Relaxed structures from a DFT study of interstitial H in TeO2 (P41212)

They can include metastable forms and reference structures, such as a clean host or a free molecule. Learned potentials proposed many of the starting structures, and made any amorphous part.

A periodic cell (HO64Te32, charge +1), relaxed in r2SCAN:
97
Lattice="0 9.6885 -7.7035 9.6885 0 -7.7035 -9.6885 0 -7.7035" pbc="T T T"
O -1.326 8.987 -20.641
O 1.128 7.932 -19.795
Te -0.151 9.529 -19.25
O -1.747 5.998 -18.757
O -0.665 8.406 -17.835
O 4.178 8.411 -17.837
Te -2.274 7.107 -17.33
Te 2.576 7.118 -17.323
O -3.567 5.509 -16.827
O 1.274 5.512 -16.814
O -1.155 6.585 -15.91
O 3.691 6.586 -15.901
Te 0.144 0.154 -15.411
Te -4.696 4.987 -15.41
Te 0.144 4.98 -15.409
O 6.702 8.512 -14.977
O -3.107 3.678 -14.9
O 1.744 3.667 -14.898
O -7.942 8.532 -14.911
O -3.108 8.53 -14.912
O 1.733 8.538 -14.899
O 0.664 1.257 -13.978
O -4.164 6.108 -13.993
O 0.688 6.108 -13.992
O 5.604 6.128 -14.018
Te 7.316 7.36 -13.65
Te 2.273 2.543 -13.473
Te -2.564 2.561 -13.482
Te -7.41 7.411 -13.493
Te -2.572 7.409 -13.487
Te 2.246 7.408 -13.485
O 3.584 4.142 -12.965
O -6.123 4.171 -12.97
O -1.27 4.168 -12.976
O -6.12 9.006 -12.971
O -1.282 9.023 -12.975
O 3.567 9.048 -12.927
H 5.307 7.245 -12.337
O 6.043 7.875 -12.216
O -3.705 3.08 -12.072
O 1.155 3.088 -12.061
O 6.004 3.057 -12.061
O -3.696 7.936 -12.072
O 1.13 7.928 -12.066
Te -4.996 4.697 -11.557
Te -0.143 4.693 -11.56
Te -4.993 9.535 -11.555
Te -0.158 9.548 -11.559
Te 4.716 4.62 -11.541
O -1.742 5.994 -11.058
O -1.748 1.14 -11.036
O 3.078 1.125 -11.043
O -6.665 1.205 -11.022
O -6.588 5.991 -11.036
O 3.157 6.014 -11.044
O 4.174 8.468 -10.171
O 4.179 3.525 -10.12
O -5.531 3.562 -10.141
O -0.668 3.571 -10.14
O 9.02 3.576 -10.137
O -0.68 8.422 -10.136
Te -2.284 7.126 -9.656
Te 2.548 2.236 -9.62
Te -2.278 2.28 -9.634
Te 7.413 2.28 -9.627
Te -7.164 2.355 -9.557
Te 2.569 7.114 -9.635
O -8.419 0.717 -9.111
O -3.604 0.698 -9.124
O 1.242 0.659 -9.134
O 6.105 0.686 -9.129
O -3.578 5.51 -9.129
O 1.286 5.516 -9.137
O -1.168 1.742 -8.209
O 3.668 1.679 -8.2
O 8.533 1.748 -8.207
O -6.018 1.768 -8.202
O -1.164 6.579 -8.228
O 3.705 6.606 -8.222
Te -4.697 0.136 -7.698
Te 0.125 0.141 -7.702
Te 5.001 0.134 -7.708
Te -4.684 4.988 -7.701
Te 0.162 4.968 -7.722
O -3.095 3.679 -7.194
O 1.759 3.685 -7.217
O 5.54 1.241 -6.291
O -4.164 1.264 -6.29
O 0.671 1.276 -6.301
O 0.672 6.107 -6.316
Te -2.554 2.55 -5.787
Te 2.267 2.57 -5.787
O -1.281 4.168 -5.268
O 1.142 3.096 -4.372
Te -0.147 4.697 -3.857
Te 4.559 0.053 -3.789
O -1.744 1.154 -3.34

A periodic cell (HO32Te16, charge +1), relaxed in r2SCAN:
49
Lattice="-9.6885 0 0 0 -9.6885 0 -4.8443 -4.8443 7.7035" pbc="T T T"
Te -4.688 -9.556 0.015
Te -9.548 -4.693 0.004
Te -4.691 -4.697 0.005
O -7.92 -5.966 0.532
O -3.093 -6.032 0.503
O -7.986 -1.248 0.518
O -3.102 -1.177 0.508
O -8.786 -8.668 1.281
H -8.08 -9.34 1.399
O -4.178 -8.434 1.442
O -4.136 -3.598 1.419
O -9.048 -3.607 1.466
Te -2.598 -7.111 1.968
Te -7.259 -6.914 2.01
Te -7.467 -2.343 1.968
Te -2.581 -2.275 1.955
O -11.017 -10.323 2.459
O -6.221 -10.329 2.467
O -11.018 -5.502 2.482
O -6.141 -5.361 2.496
O -3.765 -11.445 3.33
O -8.567 -6.57 3.302
O -3.785 -6.577 3.334
O -8.598 -11.475 3.373
Te -5.028 -9.826 3.84
Te -9.884 -9.841 3.875
Te -9.865 -4.955 3.868
Te -4.922 -4.897 3.91
O -11.442 -8.513 4.386
O -6.594 -8.451 4.352
O -11.459 -3.654 4.364
O -6.555 -3.626 4.408
O -10.413 -10.943 5.314
O -5.541 -10.896 5.311
O -10.351 -6.084 5.294
O -5.52 -6 5.315
Te -11.979 -12.25 5.803
Te -7.119 -12.229 5.83
Te -11.958 -7.402 5.819
Te -7.177 -7.434 5.817
O -13.319 -4.273 6.188
O -13.246 -8.981 6.327
O -8.398 -9.032 6.28
O -8.381 -4.14 6.334
O -10.88 -12.834 7.209
O -5.931 -12.818 7.225
O -10.802 -7.952 7.206
O -6.002 -7.949 7.201
Te -4.841 -4.824 7.501

A periodic cell (HO32Te16, charge -1), relaxed in r2SCAN:
49
Lattice="-9.6885 0 0 0 -9.6885 0 -4.8443 -4.8443 7.7035" pbc="T T T"
Te -4.699 -4.691 0.043
Te -9.473 -4.736 0.069
O -8.363 -1.526 0.288
O -7.866 -6.065 0.499
O -3.117 -6.029 0.51
O -3.1 -1.218 0.569
H -7.331 -9.477 1.268
O -8.744 -8.651 1.313
O -4.151 -8.428 1.362
O -4.101 -3.623 1.464
O -6.538 -10.014 1.56
O -8.881 -3.725 1.562
Te -7.399 -2.181 1.818
Te -2.6 -7.181 1.928
Te -7.26 -7.029 1.987
Te -2.482 -2.309 1.964
O -10.962 -10.314 2.436
O -10.975 -5.533 2.471
O -6.14 -5.404 2.496
O -8.522 -11.357 3.249
O -8.541 -6.632 3.29
O -3.75 -6.632 3.3
O -3.564 -11.6 3.437
Te -9.805 -9.826 3.844
Te -9.813 -5.004 3.845
Te -5.099 -10.096 3.915
Te -4.914 -4.975 3.907
O -11.408 -8.582 4.435
O -6.681 -8.634 4.395
O -11.417 -3.747 4.393
O -6.385 -3.62 4.49
O -10.316 -11.013 5.221
O -5.496 -6.163 5.239
O -10.288 -6.143 5.255
O -5.25 -10.939 5.676
Te -11.95 -12.257 5.755
Te -7.113 -7.476 5.795
Te -11.968 -7.444 5.817
Te -6.979 -12.152 5.855
O -13.34 -4.182 6.218
O -8.439 -9.023 6.315
O -8.291 -4.043 6.285
O -13.131 -8.993 6.441
O -10.833 -12.838 7.163
O -5.986 -8.028 7.201
O -10.793 -7.877 7.249
O -6.013 -12.734 7.384
Te -14.471 -14.435 7.64
Te -9.484 -14.376 7.614

A periodic cell (HO32Te16, charge +1), relaxed in HSE06:
49
Lattice="-9.6885 0 0 0 -9.6885 0 -4.8443 -4.8443 7.7035" pbc="T T T"
Te -4.679 -9.554 0.01
Te -9.501 -4.669 0.01
Te -4.689 -4.668 0.001
O -3.142 -6.029 0.514
O -3.109 -1.163 0.527
O -7.987 -1.129 0.545
O -7.907 -6.001 0.55
O -9.037 -8.5 1.312
O -4.189 -8.432 1.439
H -9.731 -7.82 1.371
O -9.003 -3.564 1.432
O -4.139 -3.585 1.415
Te -2.584 -2.275 1.945
Te -2.663 -7.116 1.954
Te -7.232 -6.966 1.997
Te -7.441 -2.253 1.958
O -10.976 -10.373 2.461
O -6.14 -10.376 2.482
O -10.964 -5.568 2.458
O -6.111 -5.435 2.505
O -8.533 -6.619 3.284
O -3.711 -11.459 3.354
O -8.558 -11.449 3.373
O -3.76 -6.58 3.361
Te -9.847 -5.008 3.849
Te -9.866 -9.877 3.877
Te -4.996 -9.872 3.877
Te -4.952 -4.923 3.942
O -11.431 -8.543 4.372
O -6.552 -8.489 4.368
O -11.416 -3.706 4.372
O -6.557 -3.667 4.389
O -10.399 -10.971 5.301
O -5.527 -10.942 5.314
O -10.33 -6.135 5.26
O -5.52 -6.039 5.323
Te -11.938 -12.292 5.79
Te -7.105 -12.283 5.823
Te -7.138 -7.467 5.809
Te -11.928 -7.424 5.782
O -13.295 -4.253 6.231
O -13.232 -8.979 6.314
O -8.403 -9.02 6.283
O -8.411 -4.15 6.315
O -5.981 -12.885 7.205
O -10.861 -12.849 7.206
O -5.997 -7.981 7.204
O -10.81 -7.946 7.196
Te -14.435 -4.873 7.557

A periodic cell (HO32Te16, charge -1), relaxed in HSE06:
49
Lattice="-9.6885 0 0 0 -9.6885 0 -4.8443 -4.8443 7.7035" pbc="T T T"
Te -4.648 -4.72 0.022
O -7.759 -6.16 0.2
O -3.022 -5.96 0.543
O -7.968 -1.25 0.463
O -3.169 -1.173 0.539
O -8.974 -8.487 1.349
O -4.086 -8.369 1.334
O -8.793 -3.773 1.362
O -4.133 -3.584 1.415
Te -7.267 -7.229 1.716
Te -2.508 -7.123 1.925
Te -7.423 -2.305 1.919
Te -2.597 -2.235 1.965
O -5.972 -5.534 2.311
O -11.027 -10.281 2.425
O -6.196 -10.339 2.472
O -10.833 -5.656 2.53
O -8.639 -11.464 3.239
O -3.753 -11.399 3.325
O -3.636 -6.592 3.322
H -8.409 -6.836 3.442
Te -9.85 -9.765 3.784
Te -4.936 -5.031 3.769
Te -5.078 -9.812 3.868
Te -9.935 -5.023 4.058
O -11.481 -3.529 4.169
O -11.36 -8.382 4.319
O -8.911 -6.738 4.301
O -6.59 -3.7 4.291
O -6.625 -8.524 4.396
O -10.405 -10.813 5.211
O -5.491 -6.113 5.179
O -5.602 -10.953 5.254
O -10.862 -5.747 5.518
Te -7.128 -12.36 5.742
Te -11.949 -12.202 5.693
Te -12.025 -7.462 5.815
Te -7.059 -7.464 5.882
O -13.225 -9.17 6.184
O -8.362 -8.995 6.335
O -8.316 -4.316 6.288
O -13.197 -4.136 6.274
O -10.604 -12.799 6.831
O -5.974 -12.842 7.131
O -5.832 -8.108 7.175
O -10.838 -8.013 7.158
Te -14.336 -14.409 7.623
Te -9.538 -14.351 7.683
Te -14.261 -9.686 7.662

A periodic cell (HO32Te16, charge -1), relaxed in HSE06:
49
Lattice="-9.6885 0 0 0 -9.6885 0 -4.8443 -4.8443 7.7035" pbc="T T T"
Te -9.279 -9.301 0.023
Te -9.539 -4.718 0.026
H -7.809 -8.546 0.166
O -3.089 -6.029 0.525
O -7.866 -1.266 0.478
O -3.116 -1.151 0.53
O -8.134 -6.112 0.634
O -4.211 -8.396 1.373
O -8.981 -3.618 1.438
O -4.146 -3.606 1.391
O -9.308 -8.384 1.861
Te -2.571 -7.159 1.928
Te -7.401 -2.319 1.933
Te -2.552 -2.263 1.928
Te -7.593 -7.202 2.071
O -6.122 -10.367 2.433
O -10.873 -5.613 2.418
O -11.022 -10.393 2.494
O -6.181 -5.642 2.471
O -3.727 -11.451 3.307
O -8.53 -11.437 3.301
O -3.654 -6.603 3.339
O -8.493 -6.533 3.575
Te -4.996 -9.834 3.816
Te -5.013 -5.026 3.824
Te -9.853 -9.837 3.851
Te -9.861 -4.974 3.857
O -11.441 -3.587 4.106
O -11.412 -8.493 4.374
O -6.583 -8.533 4.357
O -6.553 -3.693 4.414
O -10.407 -10.971 5.236
O -5.501 -10.928 5.237
O -5.517 -6.16 5.229
O -10.487 -5.974 5.301
Te -12.036 -12.33 5.616
Te -7.049 -12.251 5.811
Te -11.982 -7.447 5.817
Te -7.061 -7.4 5.782
O -3.706 -4.177 5.817
O -8.359 -9.031 6.311
O -8.309 -4.151 6.345
O -13.189 -9.069 6.362
O -10.87 -12.974 6.944
O -5.874 -12.67 7.223
O -10.785 -7.974 7.154
O -5.932 -7.949 7.167
Te -9.511 -14.396 7.67
Te -9.501 -9.559 7.685

A periodic cell (HO32Te16, net moment 1 μB), relaxed in HSE06:
49
Lattice="-9.6885 0 0 0 -9.6885 0 -4.8443 -4.8443 7.7035" pbc="T T T"
Te -9.513 -4.719 0.003
Te -4.69 -4.673 0.014
O -3.094 -5.977 0.526
O -7.956 -1.172 0.494
O -3.095 -1.076 0.546
O -7.979 -6.015 0.605
O -4.274 -8.358 1.344
O -9.019 -3.565 1.399
O -4.127 -3.53 1.382
Te -2.676 -7.209 1.86
Te -7.431 -2.306 1.891
Te -2.558 -2.237 1.912
O -9.106 -8.081 2.036
Te -7.355 -7.03 2.06
H -9.757 -7.37 2.17
O -5.977 -5.467 2.332
O -10.926 -10.368 2.448
O -6.104 -10.402 2.419
O -10.692 -5.814 2.457
O -8.514 -11.47 3.322
O -3.662 -11.41 3.337
O -3.635 -6.589 3.322
O -8.169 -6.269 3.586
Te -5.033 -9.861 3.843
Te -4.952 -4.992 3.837
Te -9.84 -9.913 3.901
Te -9.802 -4.994 3.885
O -11.531 -3.769 4.255
O -11.4 -8.577 4.386
O -6.648 -8.609 4.359
O -6.57 -3.734 4.359
O -5.527 -6.224 5.118
O -10.447 -11.1 5.236
O -5.52 -10.999 5.242
O -10.333 -6.117 5.292
Te -12.029 -12.358 5.687
Te -7.118 -12.284 5.733
Te -11.943 -7.451 5.771
Te -7.104 -7.442 5.76
O -13.391 -4.322 6.072
O -13.224 -9.031 6.306
O -8.442 -9.013 6.288
O -8.472 -4.141 6.273
O -10.986 -12.985 7.111
O -5.978 -8.014 7.147
O -6.038 -12.854 7.157
O -10.845 -7.957 7.203
Te -14.427 -4.784 7.577
Te -9.582 -14.415 7.659

A periodic cell (HO32Te16, charge +1), relaxed in DD-RSH-CAM:
49
Lattice="-9.6885 0 0 0 -9.6885 0 -4.8443 -4.8443 7.7035" pbc="T T T"
Te -4.661 -9.531 0.01
Te -9.483 -4.65 0.009
Te -4.668 -4.646 0
O -3.152 -5.991 0.549
O -7.916 -5.97 0.585
O -8.001 -1.094 0.589
O -3.121 -1.128 0.565
O -9.072 -8.488 1.301
O -4.178 -8.396 1.401
H -9.763 -7.837 1.362
O -4.133 -3.551 1.383
O -8.986 -3.534 1.395
Te -2.677 -7.096 1.947
Te -2.608 -2.249 1.946
Te -7.244 -6.932 2.006
Te -7.458 -2.229 1.961
O -10.998 -10.392 2.494
O -6.164 -10.388 2.513
O -10.985 -5.583 2.487
O -6.126 -5.439 2.523
O -8.581 -11.443 3.346
O -3.736 -11.444 3.327
O -8.54 -6.595 3.267
O -3.781 -6.564 3.322
Te -9.883 -9.901 3.879
Te -5.018 -9.893 3.876
Te -9.874 -5.03 3.852
Te -4.971 -4.95 3.934
O -11.415 -8.574 4.401
O -6.541 -8.518 4.397
O -11.41 -3.74 4.402
O -6.545 -3.695 4.411
O -10.344 -6.162 5.231
O -10.417 -11.009 5.264
O -5.539 -10.973 5.281
O -5.518 -6.06 5.286
Te -11.922 -12.316 5.786
Te -7.083 -12.304 5.817
Te -7.11 -7.483 5.808
Te -11.901 -7.448 5.778
O -13.202 -8.969 6.346
O -8.371 -8.999 6.32
O -13.277 -4.253 6.27
O -8.39 -4.139 6.341
O -10.84 -12.861 7.174
O -5.959 -12.903 7.168
O -10.78 -7.959 7.16
O -5.96 -7.994 7.168
Te -14.414 -4.855 7.576

A periodic cell (HO32Te16, charge -1), relaxed in DD-RSH-CAM:
49
Lattice="-9.6885 0 0 0 -9.6885 0 -4.8443 -4.8443 7.7035" pbc="T T T"
Te -4.624 -4.688 0.016
O -7.764 -6.129 0.241
O -7.968 -1.224 0.49
O -3.032 -5.918 0.579
O -3.187 -1.137 0.566
O -8.955 -8.478 1.312
O -4.072 -8.324 1.295
O -8.788 -3.732 1.327
O -4.137 -3.549 1.384
Te -7.281 -7.206 1.73
Te -2.518 -7.09 1.92
Te -7.449 -2.276 1.922
Te -2.623 -2.213 1.954
O -5.967 -5.541 2.326
O -6.219 -10.351 2.497
O -11.061 -10.292 2.452
O -10.875 -5.652 2.565
O -8.663 -11.443 3.212
O -3.773 -11.391 3.298
O -3.646 -6.589 3.298
H -8.45 -6.834 3.467
Te -9.882 -9.783 3.78
Te -4.946 -5.059 3.77
Te -5.097 -9.846 3.867
Te -9.958 -5.047 4.067
O -11.499 -3.541 4.196
O -11.357 -8.402 4.343
O -8.951 -6.732 4.301
O -6.568 -3.732 4.32
O -6.607 -8.563 4.43
O -5.497 -6.155 5.146
O -5.601 -10.984 5.227
O -10.425 -10.837 5.181
O -10.878 -5.781 5.499
Te -7.105 -12.382 5.741
Te -11.932 -12.224 5.687
Te -12.012 -7.48 5.815
Te -7.023 -7.492 5.882
O -13.199 -9.172 6.212
O -8.295 -4.291 6.313
O -13.16 -4.133 6.298
O -8.338 -8.982 6.357
O -10.598 -12.811 6.818
O -5.935 -12.864 7.09
O -5.807 -8.134 7.136
O -10.817 -8.025 7.121
Te -14.309 -14.403 7.614
Te -9.513 -14.314 7.68
Te -14.224 -9.684 7.669

A periodic cell (HO32Te16, charge -1), relaxed in DD-RSH-CAM:
49
Lattice="-9.6885 0 0 0 -9.6885 0 -4.8443 -4.8443 7.7035" pbc="T T T"
Te -9.264 -9.285 0.018
Te -9.524 -4.691 0.027
H -7.793 -8.56 0.193
O -7.862 -1.249 0.51
O -3.103 -5.997 0.556
O -3.115 -1.116 0.56
O -8.154 -6.076 0.669
O -4.211 -8.37 1.34
O -8.978 -3.592 1.415
O -4.131 -3.566 1.361
O -9.314 -8.334 1.806
Te -2.601 -7.139 1.926
Te -7.425 -2.302 1.94
Te -2.568 -2.234 1.927
Te -7.654 -7.191 2.066
O -10.913 -5.627 2.442
O -11.032 -10.399 2.512
O -6.144 -10.389 2.468
O -6.21 -5.647 2.503
O -8.556 -11.42 3.281
O -3.733 -11.431 3.286
O -3.689 -6.604 3.312
O -8.538 -6.531 3.553
Te -5.016 -9.863 3.819
Te -5.043 -5.054 3.811
Te -9.872 -9.865 3.854
Te -9.899 -5.003 3.855
O -11.44 -3.614 4.125
O -6.56 -8.556 4.389
O -11.409 -8.521 4.395
O -6.534 -3.716 4.438
O -10.405 -10.988 5.209
O -5.504 -10.96 5.214
O -5.525 -6.175 5.207
O -10.514 -6.003 5.277
Te -12.021 -12.369 5.619
Te -7.012 -12.278 5.812
Te -11.961 -7.473 5.813
Te -7.031 -7.42 5.781
O -13.359 -4.157 5.854
O -8.328 -9.015 6.336
O -13.168 -9.061 6.395
O -8.273 -4.14 6.375
O -10.832 -13.005 6.896
O -10.759 -7.983 7.12
O -5.902 -7.948 7.141
O -5.836 -12.682 7.194
Te -9.484 -14.376 7.665
Te -9.472 -9.525 7.685

A periodic cell (HO32Te16, net moment 1 μB), relaxed in DD-RSH-CAM:
49
Lattice="-9.6885 0 0 0 -9.6885 0 -4.8443 -4.8443 7.7035" pbc="T T T"
Te -9.484 -4.693 0
Te -4.666 -4.649 0.012
O -7.966 -1.157 0.514
O -7.981 -5.966 0.639
O -3.104 -5.947 0.557
O -3.111 -1.049 0.583
O -4.256 -8.333 1.313
O -9.009 -3.538 1.368
O -4.119 -3.506 1.357
Te -2.695 -7.18 1.859
Te -7.454 -2.287 1.888
Te -2.587 -2.218 1.917
O -9.104 -8.043 2.015
Te -7.389 -6.999 2.066
H -9.766 -7.365 2.16
O -6.134 -10.415 2.446
O -5.993 -5.469 2.361
O -10.96 -10.383 2.479
O -10.719 -5.814 2.482
O -8.543 -11.46 3.29
O -3.691 -11.404 3.314
O -3.659 -6.579 3.298
O -8.197 -6.26 3.575
Te -5.06 -9.887 3.843
Te -4.97 -5.014 3.836
Te -9.864 -9.942 3.897
Te -9.824 -5.015 3.887
O -11.529 -3.795 4.281
O -11.379 -8.599 4.412
O -6.63 -8.628 4.386
O -6.56 -3.766 4.381
O -5.542 -6.241 5.092
O -10.467 -11.126 5.197
O -5.542 -11.03 5.212
O -10.34 -6.135 5.27
Te -12.011 -12.39 5.687
Te -7.097 -12.317 5.729
Te -11.909 -7.47 5.77
Te -7.078 -7.466 5.761
O -13.369 -4.321 6.11
O -13.19 -9.014 6.337
O -8.407 -9.002 6.318
O -8.447 -4.139 6.303
O -10.948 -12.992 7.077
O -6.016 -12.877 7.124
O -5.939 -8.022 7.11
O -10.81 -7.964 7.172
Te -14.419 -4.788 7.574
Te -9.559 -14.392 7.664

A periodic cell (HO32Te16, net moment 1 μB), relaxed in HSE06:
49
Lattice="-9.6885 0 0 0 -9.6885 0 -4.8443 -4.8443 7.7035" pbc="T T T"
O -7.789 -6.128 0.303
O -3.079 -5.964 0.523
O -7.965 -1.21 0.491
O -3.097 -1.176 0.511
O -8.818 -3.716 1.341
O -8.947 -8.455 1.385
O -4.104 -8.395 1.368
O -4.152 -3.579 1.421
Te -7.321 -7.166 1.802
Te -2.549 -7.09 1.927
Te -7.382 -2.312 1.884
Te -2.59 -2.268 1.94
O -6.097 -5.524 2.418
O -10.983 -10.345 2.461
O -6.193 -10.344 2.472
O -10.947 -5.541 2.526
O -8.597 -11.546 3.269
O -3.737 -11.401 3.306
O -3.699 -6.604 3.322
Te -9.741 -9.942 3.789
Te -5.031 -9.827 3.839
Te -4.961 -5.013 3.814
O -8.872 -6.677 3.952
Te -9.931 -4.931 3.984
H -9.582 -7.329 4.091
O -6.553 -3.685 4.345
O -11.485 -3.548 4.254
O -6.583 -8.503 4.376
O -11.145 -8.271 4.38
O -10.364 -10.903 5.249
O -5.479 -6.09 5.25
O -5.543 -10.93 5.264
O -10.697 -5.749 5.508
Te -7.095 -12.3 5.768
Te -11.963 -12.22 5.763
Te -11.967 -7.385 5.811
Te -7.036 -7.417 5.827
O -13.185 -9.112 6.186
O -8.377 -8.965 6.311
O -8.347 -4.222 6.283
O -13.223 -4.141 6.28
O -10.738 -12.812 7.044
O -5.959 -12.801 7.171
O -5.855 -8.034 7.164
O -10.84 -7.928 7.216
Te -14.28 -9.604 7.621
Te -14.348 -14.379 7.664
Te -9.509 -14.372 7.687
Te -9.502 -9.524 7.695
